Relaxed structures: HgZnTe2

In HgZnTe2, every Te atom was replaced by O, S or Se. Each began in the structure of HgZnTe2, and the atoms and the lattice relaxed within its symmetry.

HgZnTe2 (R3m), relaxed in AM05 (VASP):
{"group": "R3m", "cell": {"a": 4.467, "c": 43.882}, "sites": [["Hg", "3a", 0, 0, 0.1267], ["Hg", "3a", 0, 0, 0.3718], ["Te", "3a", 0, 0, 0.063], ["Te", "3a", 0, 0, 0.3077], ["Te", "3a", 0, 0, 0.5625], ["Te", "3a", 0, 0, 0.8177], ["Zn", "3a", 0, 0, 0.6229], ["Zn", "3a", 0, 0, 0.8777]]}

HgZnTe2 (R3m), relaxed in MS-B86bl (VASP):
{"group": "R3m", "cell": {"a": 4.492, "c": 44.06}, "sites": [["Hg", "3a", 0, 0, 0.1268], ["Hg", "3a", 0, 0, 0.3721], ["Te", "3a", 0, 0, 0.063], ["Te", "3a", 0, 0, 0.308], ["Te", "3a", 0, 0, 0.5624], ["Te", "3a", 0, 0, 0.8174], ["Zn", "3a", 0, 0, 0.6225], ["Zn", "3a", 0, 0, 0.8778]]}

HgZnTe2 (R3m), relaxed in r2SCAN+D3(BJ)-ATM (our DFT code):
{"group": "R3m", "cell": {"a": 4.457, "c": 43.947}, "sites": [["Hg", "3a", 0, 0, 0.1266], ["Hg", "3a", 0, 0, 0.3714], ["Te", "3a", 0, 0, 0.0631], ["Te", "3a", 0, 0, 0.3075], ["Te", "3a", 0, 0, 0.5627], ["Te", "3a", 0, 0, 0.818], ["Zn", "3a", 0, 0, 0.6228], ["Zn", "3a", 0, 0, 0.8778]]}

HgZnTe2 (R3m), relaxed in HSE06 (our DFT code):
{"group": "R3m", "cell": {"a": 4.492, "c": 44.139}, "sites": [["Hg", "3a", 0, 0, 0.628], ["Hg", "3a", 0, 0, 0.8734], ["Te", "3a", 0, 0, 0.1827], ["Te", "3a", 0, 0, 0.4374], ["Te", "3a", 0, 0, 0.6919], ["Te", "3a", 0, 0, 0.9371], ["Zn", "3a", 0, 0, 0.1225], ["Zn", "3a", 0, 0, 0.377]]}

HgZnTe2 (R3m), relaxed in r2SCAN0 (our DFT code):
{"group": "R3m", "cell": {"a": 4.46, "c": 43.894}, "sites": [["Hg", "3a", 0, 0, 0.6281], ["Hg", "3a", 0, 0, 0.8734], ["Te", "3a", 0, 0, 0.1826], ["Te", "3a", 0, 0, 0.4374], ["Te", "3a", 0, 0, 0.6919], ["Te", "3a", 0, 0, 0.9371], ["Zn", "3a", 0, 0, 0.1225], ["Zn", "3a", 0, 0, 0.377]]}

HgZnO2 (R3m), relaxed in r2SCAN (our DFT code):
{"group": "R3m", "cell": {"a": 3.327, "c": 35.622}, "sites": [["Hg", "3a", 0, 0, 0.126], ["Hg", "3a", 0, 0, 0.3654], ["O", "3a", 0, 0, 0.0654], ["O", "3a", 0, 0, 0.3034], ["O", "3a", 0, 0, 0.5648], ["O", "3a", 0, 0, 0.8262], ["Zn", "3a", 0, 0, 0.6191], ["Zn", "3a", 0, 0, 0.8796]]}

HgZnO2 (R3m), relaxed in PBEsol (our DFT code):
{"group": "R3m", "cell": {"a": 3.317, "c": 35.534}, "sites": [["Hg", "3a", 0, 0, 0.1259], ["Hg", "3a", 0, 0, 0.3654], ["O", "3a", 0, 0, 0.0654], ["O", "3a", 0, 0, 0.3036], ["O", "3a", 0, 0, 0.5648], ["O", "3a", 0, 0, 0.826], ["Zn", "3a", 0, 0, 0.6192], ["Zn", "3a", 0, 0, 0.8796]]}

HgZnO2 (R3m), relaxed in AM05 (VASP):
{"group": "R3m", "cell": {"a": 3.343, "c": 35.603}, "sites": [["Hg", "3a", 0, 0, 0.1261], ["Hg", "3a", 0, 0, 0.3656], ["O", "3a", 0, 0, 0.0653], ["O", "3a", 0, 0, 0.3034], ["O", "3a", 0, 0, 0.5647], ["O", "3a", 0, 0, 0.8259], ["Zn", "3a", 0, 0, 0.6193], ["Zn", "3a", 0, 0, 0.8797]]}

HgZnO2 (R3m), relaxed in MS-B86bl (VASP):
{"group": "R3m", "cell": {"a": 3.382, "c": 35.922}, "sites": [["Hg", "3a", 0, 0, 0.6343], ["Hg", "3a", 0, 0, 0.874], ["O", "3a", 0, 0, 0.1743], ["O", "3a", 0, 0, 0.4351], ["O", "3a", 0, 0, 0.6964], ["O", "3a", 0, 0, 0.9347], ["Zn", "3a", 0, 0, 0.1206], ["Zn", "3a", 0, 0, 0.3806]]}

HgZnO2 (R3m), relaxed in r2SCAN+D3(BJ)-ATM (our DFT code):
{"group": "R3m", "cell": {"a": 3.314, "c": 35.611}, "sites": [["Hg", "3a", 0, 0, 0.1259], ["Hg", "3a", 0, 0, 0.3653], ["O", "3a", 0, 0, 0.0655], ["O", "3a", 0, 0, 0.3035], ["O", "3a", 0, 0, 0.5649], ["O", "3a", 0, 0, 0.8263], ["Zn", "3a", 0, 0, 0.619], ["Zn", "3a", 0, 0, 0.8796]]}

HgZnO2 (R3m), relaxed in HSE06 (our DFT code):
{"group": "R3m", "cell": {"a": 3.366, "c": 35.223}, "sites": [["Hg", "3a", 0, 0, 0.6336], ["Hg", "3a", 0, 0, 0.8735], ["O", "3a", 0, 0, 0.1751], ["O", "3a", 0, 0, 0.4354], ["O", "3a", 0, 0, 0.6959], ["O", "3a", 0, 0, 0.9352], ["Zn", "3a", 0, 0, 0.1207], ["Zn", "3a", 0, 0, 0.3805]]}

HgZnO2 (R3m), relaxed in r2SCAN0 (our DFT code):
{"group": "R3m", "cell": {"a": 3.325, "c": 35.156}, "sites": [["Hg", "3a", 0, 0, 0.1263], ["Hg", "3a", 0, 0, 0.366], ["O", "3a", 0, 0, 0.065], ["O", "3a", 0, 0, 0.3041], ["O", "3a", 0, 0, 0.5648], ["O", "3a", 0, 0, 0.8253], ["Zn", "3a", 0, 0, 0.6193], ["Zn", "3a", 0, 0, 0.8793]]}

HgZnS2 (R3m), relaxed in r2SCAN (our DFT code):
{"group": "R3m", "cell": {"a": 3.972, "c": 39.744}, "sites": [["Hg", "3a", 0, 0, 0.1268], ["Hg", "3a", 0, 0, 0.3696], ["S", "3a", 0, 0, 0.0637], ["S", "3a", 0, 0, 0.3061], ["S", "3a", 0, 0, 0.5631], ["S", "3a", 0, 0, 0.8205], ["Zn", "3a", 0, 0, 0.6216], ["Zn", "3a", 0, 0, 0.8786]]}

HgZnS2 (R3m), relaxed in PBEsol (our DFT code):
{"group": "R3m", "cell": {"a": 3.948, "c": 39.354}, "sites": [["Hg", "3a", 0, 0, 0.1269], ["Hg", "3a", 0, 0, 0.3699], ["S", "3a", 0, 0, 0.0636], ["S", "3a", 0, 0, 0.3062], ["S", "3a", 0, 0, 0.5629], ["S", "3a", 0, 0, 0.8201], ["Zn", "3a", 0, 0, 0.6218], ["Zn", "3a", 0, 0, 0.8786]]}

HgZnS2 (R3m), relaxed in AM05 (VASP):
{"group": "R3m", "cell": {"a": 3.969, "c": 39.453}, "sites": [["Hg", "3a", 0, 0, 0.127], ["Hg", "3a", 0, 0, 0.37], ["S", "3a", 0, 0, 0.0635], ["S", "3a", 0, 0, 0.3062], ["S", "3a", 0, 0, 0.5629], ["S", "3a", 0, 0, 0.82], ["Zn", "3a", 0, 0, 0.6218], ["Zn", "3a", 0, 0, 0.8785]]}

HgZnS2 (R3m), relaxed in r2SCAN+D3(BJ)-ATM (our DFT code):
{"group": "R3m", "cell": {"a": 3.954, "c": 39.637}, "sites": [["Hg", "3a", 0, 0, 0.6305], ["Hg", "3a", 0, 0, 0.8733], ["S", "3a", 0, 0, 0.1794], ["S", "3a", 0, 0, 0.4369], ["S", "3a", 0, 0, 0.694], ["S", "3a", 0, 0, 0.9363], ["Zn", "3a", 0, 0, 0.1213], ["Zn", "3a", 0, 0, 0.3784]]}

HgZnS2 (R3m), relaxed in HSE06 (our DFT code):
{"group": "R3m", "cell": {"a": 3.997, "c": 39.642}, "sites": [["Hg", "3a", 0, 0, 0.6295], ["Hg", "3a", 0, 0, 0.873], ["S", "3a", 0, 0, 0.1806], ["S", "3a", 0, 0, 0.4371], ["S", "3a", 0, 0, 0.6934], ["S", "3a", 0, 0, 0.9366], ["Zn", "3a", 0, 0, 0.1217], ["Zn", "3a", 0, 0, 0.378]]}

HgZnS2 (R3m), relaxed in r2SCAN0 (our DFT code):
{"group": "R3m", "cell": {"a": 3.968, "c": 39.505}, "sites": [["Hg", "3a", 0, 0, 0.1268], ["Hg", "3a", 0, 0, 0.3702], ["S", "3a", 0, 0, 0.0635], ["S", "3a", 0, 0, 0.3065], ["S", "3a", 0, 0, 0.563], ["S", "3a", 0, 0, 0.8197], ["Zn", "3a", 0, 0, 0.6219], ["Zn", "3a", 0, 0, 0.8784]]}

HgZnSe2 (R3m), relaxed in r2SCAN (our DFT code):
{"group": "R3m", "cell": {"a": 4.169, "c": 41.447}, "sites": [["Hg", "3a", 0, 0, 0.1269], ["Hg", "3a", 0, 0, 0.3703], ["Se", "3a", 0, 0, 0.0634], ["Se", "3a", 0, 0, 0.3065], ["Se", "3a", 0, 0, 0.5629], ["Se", "3a", 0, 0, 0.8196], ["Zn", "3a", 0, 0, 0.6221], ["Zn", "3a", 0, 0, 0.8784]]}

HgZnSe2 (R3m), relaxed in PBEsol (our DFT code):
{"group": "R3m", "cell": {"a": 4.146, "c": 41.085}, "sites": [["Hg", "3a", 0, 0, 0.1269], ["Hg", "3a", 0, 0, 0.3705], ["Se", "3a", 0, 0, 0.0633], ["Se", "3a", 0, 0, 0.3066], ["Se", "3a", 0, 0, 0.5627], ["Se", "3a", 0, 0, 0.8193], ["Zn", "3a", 0, 0, 0.6222], ["Zn", "3a", 0, 0, 0.8784]]}

HgZnSe2 (R3m), relaxed in AM05 (VASP):
{"group": "R3m", "cell": {"a": 4.17, "c": 41.229}, "sites": [["Hg", "3a", 0, 0, 0.127], ["Hg", "3a", 0, 0, 0.3707], ["Se", "3a", 0, 0, 0.0633], ["Se", "3a", 0, 0, 0.3066], ["Se", "3a", 0, 0, 0.5627], ["Se", "3a", 0, 0, 0.8192], ["Zn", "3a", 0, 0, 0.6222], ["Zn", "3a", 0, 0, 0.8783]]}

HgZnSe2 (R3m), relaxed in MS-B86bl (VASP):
{"group": "R3m", "cell": {"a": 4.204, "c": 41.564}, "sites": [["Hg", "3a", 0, 0, 0.1271], ["Hg", "3a", 0, 0, 0.3708], ["Se", "3a", 0, 0, 0.0634], ["Se", "3a", 0, 0, 0.3067], ["Se", "3a", 0, 0, 0.5625], ["Se", "3a", 0, 0, 0.8192], ["Zn", "3a", 0, 0, 0.6216], ["Zn", "3a", 0, 0, 0.8786]]}

HgZnSe2 (R3m), relaxed in r2SCAN+D3(BJ)-ATM (our DFT code):
{"group": "R3m", "cell": {"a": 4.15, "c": 41.313}, "sites": [["Hg", "3a", 0, 0, 0.1268], ["Hg", "3a", 0, 0, 0.3702], ["Se", "3a", 0, 0, 0.0634], ["Se", "3a", 0, 0, 0.3064], ["Se", "3a", 0, 0, 0.5629], ["Se", "3a", 0, 0, 0.8197], ["Zn", "3a", 0, 0, 0.6221], ["Zn", "3a", 0, 0, 0.8785]]}

HgZnSe2 (R3m), relaxed in HSE06 (our DFT code):
{"group": "R3m", "cell": {"a": 4.191, "c": 41.39}, "sites": [["Hg", "3a", 0, 0, 0.1269], ["Hg", "3a", 0, 0, 0.371], ["Se", "3a", 0, 0, 0.0632], ["Se", "3a", 0, 0, 0.307], ["Se", "3a", 0, 0, 0.5627], ["Se", "3a", 0, 0, 0.8187], ["Zn", "3a", 0, 0, 0.6224], ["Zn", "3a", 0, 0, 0.8781]]}

HgZnSe2 (R3m), relaxed in r2SCAN0 (our DFT code):
{"group": "R3m", "cell": {"a": 4.157, "c": 41.184}, "sites": [["Hg", "3a", 0, 0, 0.6292], ["Hg", "3a", 0, 0, 0.8732], ["Se", "3a", 0, 0, 0.1811], ["Se", "3a", 0, 0, 0.4372], ["Se", "3a", 0, 0, 0.6931], ["Se", "3a", 0, 0, 0.9367], ["Zn", "3a", 0, 0, 0.1218], ["Zn", "3a", 0, 0, 0.3777]]}
